Relaxed structures: WMo3

In WMo3, every Mo atom was replaced by Ti, Nb or Ru. Each began in the structure of WMo3, and the atoms and the lattice relaxed within its symmetry.

WMo3 (R-3m), relaxed in r2SCAN (VASP):
{"group": "R-3m", "cell": {"a": 8.932, "c": 2.738}, "sites": [["Mo", "9d", 0, 0.5, 0.5], ["W", "3b", 0, 0, 0.5]]}

WTi3 (R-3m), unstable to distortion according to a learned potential, relaxed in r2SCAN (VASP):
{"group": "R-3m", "cell": {"a": 9.072, "c": 2.766}, "sites": [["Ti", "9d", 0, 0.5, 0.5], ["W", "3b", 0, 0, 0.5]]}

WTi3 (R-3m), unstable to distortion according to a learned potential, relaxed in PBEsol (VASP):
{"group": "R-3m", "cell": {"a": 8.946, "c": 2.748}, "sites": [["Ti", "9d", 0, 0.5, 0.5], ["W", "3b", 0, 0, 0.5]]}

WTi3 (R-3m), unstable to distortion according to a learned potential, relaxed in PBE (CP2K):
{"group": "R-3m", "cell": {"a": 9.087, "c": 2.778}, "sites": [["Ti", "9d", 0, 0.5, 0.5], ["W", "3b", 0, 0, 0.5]]}

WNb3 (R-3m), relaxed in PBEsol (VASP):
{"group": "R-3m", "cell": {"a": 9.127, "c": 2.81}, "sites": [["Nb", "9d", 0, 0.5, 0.5], ["W", "3b", 0, 0, 0.5]]}

WNb3 (R-3m), relaxed in PBE (CP2K):
{"group": "R-3m", "cell": {"a": 9.231, "c": 2.835}, "sites": [["Nb", "9d", 0, 0.5, 0.5], ["W", "3b", 0, 0, 0.5]]}

WRu3 (R-3m), unstable to distortion according to a learned potential, relaxed in PBEsol (VASP):
{"group": "R-3m", "cell": {"a": 8.599, "c": 2.659}, "sites": [["Ru", "9d", 0, 0.5, 0.5], ["W", "3b", 0, 0, 0.5]]}

WRu3 (R-3m), unstable to distortion according to a learned potential, relaxed in PBE (CP2K):
{"group": "R-3m", "cell": {"a": 8.682, "c": 2.686}, "sites": [["Ru", "9d", 0, 0.5, 0.5], ["W", "3b", 0, 0, 0.5]]}

WNb3 (R-3m), held on the lattice of WMo3, relaxed in r2SCAN (VASP):
{"group": "R-3m", "cell": {"a": 8.932, "c": 2.738}, "sites": [["Nb", "9d", 0, 0.5, 0.5], ["W", "3b", 0, 0, 0.5]]}

WNb3 (R-3m), held on the lattice of WMo3, relaxed in PBEsol (VASP):
{"group": "R-3m", "cell": {"a": 8.871, "c": 2.72}, "sites": [["Nb", "9d", 0, 0.5, 0.5], ["W", "3b", 0, 0, 0.5]]}

WNb3 (R-3m), held on the lattice of WMo3, relaxed in PBE (CP2K):
{"group": "R-3m", "cell": {"a": 8.943, "c": 2.742}, "sites": [["Nb", "9d", 0, 0.5, 0.5], ["W", "3b", 0, 0, 0.5]]}
